Relaxed structures: Co5Se8

One point defect at a time was put into Co5Se8: Se vacancy (3-fold site); Se interstitial; O interstitial. The perfect cell has 26 atoms. Its lattice was held, and the atoms relaxed.

Co5Se8 (I-4m2), relaxed in r2SCAN:
{"group": "I-4m2", "cell": {"a": 6.936, "c": 9.81}, "sites": [["Co", "2a", 0, 0, 0], ["Co", "8i", 0, 0.2432, 0.6216], ["Se", "8i", 0, 0.2301, 0.385], ["Se", "8i", 0, 0.2643, 0.8676]]}

Co5Se8 (I-4m2), relaxed in PBEsol:
{"group": "I-4m2", "cell": {"a": 6.832, "c": 9.662}, "sites": [["Co", "2a", 0, 0, 0], ["Co", "8i", 0, 0.2423, 0.6211], ["Se", "8i", 0, 0.2351, 0.3825], ["Se", "8i", 0, 0.2648, 0.8673]]}

A neutral Se vacancy (3-fold site) in Co5Se8 (I-4m2), 26-atom cell, relaxed in r2SCAN:
25
Lattice="0 -4.9048 -4.9048 0 -4.9048 4.9048 -9.8096 0 0" pbc="T T T"
Se -5.993 -3.812 -3.757
Se -1.319 -3.64 -3.587
Se -6.184 -6.23 -1.313
Se -3.573 -3.605 -1.3
Se -1.319 -1.318 -1.265
Co -8.608 -6.103 -1.206
Co -1.153 -3.725 -1.18
Se -1.114 -6.047 -1.118
Se -8.649 -3.781 -1.124
Se -5.993 -1.148 -1.093
Co -4.921 -4.859 -0.046
Co -0.022 0 0
Se -8.702 -6.029 1.124
Se -1.114 -3.787 1.142
Co -3.707 -8.417 1.225
Se -3.635 -6.134 1.229
Co -1.228 -6.109 1.204
Co -8.608 -3.699 1.198
Co -6.224 -1.201 1.201
Se -6.184 -3.592 1.325
Se -8.534 -1.291 1.291
Co -3.707 -6.13 3.512
Se -8.49 -3.624 3.624
Co -6.107 -3.718 3.718
Se -3.779 -3.851 3.851

A neutral Se vacancy (3-fold site) in Co5Se8 (I-4m2), 26-atom cell, relaxed in PBEsol:
25
Lattice="0 -4.8308 -4.8308 0 -4.8308 4.8308 -9.6617 0 0" pbc="T T T"
Se -5.83 -3.741 -3.681
Se -1.266 -3.643 -3.475
Se -6.122 -6.145 -1.314
Se -3.46 -3.546 -1.285
Co -8.513 -6.001 -1.197
Se -1.266 -1.355 -1.188
Se -1.133 -6.018 -1.063
Se -8.443 -3.702 -1.129
Co -1.078 -3.713 -1.118
Se -5.83 -1.15 -1.089
Co -4.927 -4.7 -0.131
Co -0.013 -0.002 0.002
Se -8.643 -5.961 1.13
Se -3.654 -5.91 1.079
Co -3.574 -8.125 1.242
Se -1.133 -3.768 1.188
Co -8.513 -3.634 1.17
Co -6.155 -1.178 1.178
Co -1.353 -6.082 1.252
Se -6.122 -3.517 1.314
Se -8.446 -1.285 1.285
Co -3.574 -6.073 3.294
Se -8.347 -3.568 3.568
Co -5.997 -3.669 3.669
Se -3.68 -3.825 3.825

A neutral Se interstitial in Co5Se8 (I-4m2), 26-atom cell, relaxed in r2SCAN:
27
Lattice="0 -4.9048 -4.9048 0 -4.9048 4.9048 -9.8096 0 0" pbc="T T T"
Co -0.006 -4.818 -4.567
Se -3.779 -6.017 -3.723
Co -3.883 -3.673 -3.663
Co -6.09 -6.18 -3.584
Se -6.143 -3.862 -3.627
Se -9.116 -3.538 -2.613
Co -1.246 -3.567 -1.416
Se -3.638 -3.587 -1.257
Se -6.095 -6.453 -1.213
Se -1.048 -5.888 -1.207
Co -3.744 -1.181 -1.152
Se -3.812 -8.691 -1.083
Co -8.459 -6.257 -1.127
Co -6.119 -8.75 -1.012
Se -6.059 -1.242 -1.013
Se -7.544 -4.046 -0.774
Co -5.085 -4.861 0.01
Se -1.003 -3.658 0.919
Se -1.631 -8.276 1.077
Se -8.799 -6.076 1.145
Co -1.298 -5.931 1.118
Se -3.711 -6.109 1.318
Co -8.499 -3.761 1.323
Se -8.461 -1.462 1.367
Se -6.111 -3.653 1.583
Se -1.334 -6.055 3.621
Se -8.563 -3.688 3.682

A neutral O interstitial in Co5Se8 (I-4m2), 26-atom cell, relaxed in r2SCAN:
27
Lattice="0 -4.9048 -4.9048 0 -4.9048 4.9048 -9.8096 0 0" pbc="T T T"
Co -0.034 -4.844 -4.844
Se -6.086 -3.765 -3.764
Se -8.574 -6.164 -3.56
Se -3.849 -5.954 -3.643
Co -3.74 -3.645 -3.645
Se -1.339 -3.549 -3.549
Se -8.574 -8.465 -1.259
Se -6.38 -6.221 -1.315
Se -3.616 -3.419 -1.252
O -3.731 -6.068 -1.166
Se -1.357 -1.21 -1.211
Co -8.694 -6.045 -1.14
Se -8.722 -3.729 -1.089
Co -1.227 -3.631 -1.139
Se -6.101 -1.11 -1.109
Se -3.848 -8.547 -1.049
Se -1.257 -5.944 -1.038
Co -4.756 -5.072 -0.166
Se -8.723 -5.995 1.175
Co -8.622 -3.674 1.231
Se -1.147 -3.714 1.192
Co -6.161 -1.209 1.205
Co -1.228 -6.044 1.274
Se -6.184 -3.649 1.256
Se -3.618 -6.156 1.485
Co -6.159 -3.7 3.697
Co -3.798 -6.003 3.806

A neutral O interstitial in Co5Se8 (I-4m2), 26-atom cell, relaxed in PBEsol:
27
Lattice="0 -4.8308 -4.8308 0 -4.8308 4.8308 -9.6617 0 0" pbc="T T T"
Co -0.032 -4.767 -4.767
Se -5.992 -3.698 -3.698
Co -3.673 -3.588 -3.588
Se -8.404 -6.074 -3.521
Se -3.702 -5.888 -3.518
Se -1.309 -3.49 -3.49
Se -6.258 -6.16 -1.328
Se -8.404 -8.352 -1.244
O -3.656 -5.987 -1.156
Se -3.594 -3.344 -1.221
Se -6.151 -1.172 -1.171
Se -1.399 -1.166 -1.166
Se -3.701 -8.349 -1.057
Co -8.545 -5.966 -1.135
Se -8.593 -3.662 -1.092
Co -1.236 -3.553 -1.119
Se -1.23 -5.855 -1.025
Co -3.911 -1.035 -1.036
Co -4.728 -4.969 -0.138
Co -5.998 -1.194 1.124
Se -8.593 -5.923 1.169
Co -8.473 -3.619 1.212
Se -6.065 -3.613 1.218
Se -1.127 -3.638 1.193
Co -1.236 -5.95 1.277
Se -3.594 -6.051 1.486
Co -5.997 -3.708 3.637
